Relaxed structures: Mg3Ti2O7

Biaxial strain was applied to Mg3Ti2O7 in the (001) plane. Positive strain is tensile. Indices refer to the conventional cell of the ordered crystal (Cmc21). The atoms and the rest of the lattice relaxed, so that the only stress is the imposed one.

Mg3Ti2O7 (Cmc21), relaxed in PBEsol (VASP):
{"group": "Cmc2_1", "cell": {"a": 17.722, "b": 5.124, "c": 5.31}, "sites": [["Mg", "4a", 0, 0.258, 0.702], ["Mg", "8b", 0.1943, 0.2437, 0.821], ["O", "4a", 0, 0.3633, 0.3095], ["O", "8b", 0.0796, 0.0778, 0.9231], ["O", "8b", 0.1316, 0.4376, 0.5527], ["O", "8b", 0.2062, 0.1288, 0.1954], ["Ti", "8b", 0.1058, 0.2423, 0.262]]}

Mg3Ti2O7 (Cmc21), -1.2% biaxial strain in the (001) plane, relaxed in PBEsol (VASP):
{"group": "Cmc2_1", "cell": {"a": 17.51, "b": 5.063, "c": 5.354}, "sites": [["Mg", "4a", 0, 0.2515, 0.6947], ["Mg", "8b", 0.1942, 0.2458, 0.8252], ["O", "4a", 0, 0.3687, 0.3072], ["O", "8b", 0.0788, 0.0761, 0.9257], ["O", "8b", 0.1323, 0.4369, 0.5522], ["O", "8b", 0.2066, 0.1257, 0.194], ["Ti", "8b", 0.1059, 0.2434, 0.262]]}

Mg3Ti2O7 (Cmc21), +1.2% biaxial strain in the (001) plane, relaxed in PBEsol (VASP):
{"group": "Cmc2_1", "cell": {"a": 17.936, "b": 5.185, "c": 5.264}, "sites": [["Mg", "4a", 0, 0.2636, 0.7092], ["Mg", "8b", 0.1943, 0.2412, 0.8169], ["O", "4a", 0, 0.3586, 0.3114], ["O", "8b", 0.0803, 0.0792, 0.9207], ["O", "8b", 0.1308, 0.4381, 0.5532], ["O", "8b", 0.2058, 0.1319, 0.1968], ["Ti", "8b", 0.1057, 0.2415, 0.2622]]}

Mg3Ti2O7 (Cmc21), +2.4% biaxial strain in the (001) plane, relaxed in PBEsol (VASP):
{"group": "Cmc2_1", "cell": {"a": 18.148, "b": 5.247, "c": 5.22}, "sites": [["Mg", "4a", 0, 0.2684, 0.2159], ["Mg", "8b", 0.1944, 0.238, 0.3126], ["O", "4a", 0, 0.3547, 0.8127], ["O", "8b", 0.0811, 0.0802, 0.4184], ["O", "8b", 0.13, 0.438, 0.0542], ["O", "8b", 0.2055, 0.1353, 0.698], ["Ti", "8b", 0.1056, 0.241, 0.7625]]}

Mg3Ti2O7 (Cmc21), +2.4% biaxial strain in the (001) plane, other dimensions held, relaxed in PBEsol (VASP):
{"group": "Cmc2_1", "cell": {"a": 18.148, "b": 5.247, "c": 5.309}, "sites": [["Mg", "4a", 0, 0.2656, 0.714], ["Mg", "8b", 0.1942, 0.2365, 0.8141], ["O", "4a", 0, 0.3567, 0.3095], ["O", "8b", 0.0811, 0.0775, 0.919], ["O", "8b", 0.1298, 0.4356, 0.5535], ["O", "8b", 0.2054, 0.1367, 0.1965], ["Ti", "8b", 0.1056, 0.2416, 0.2651]]}
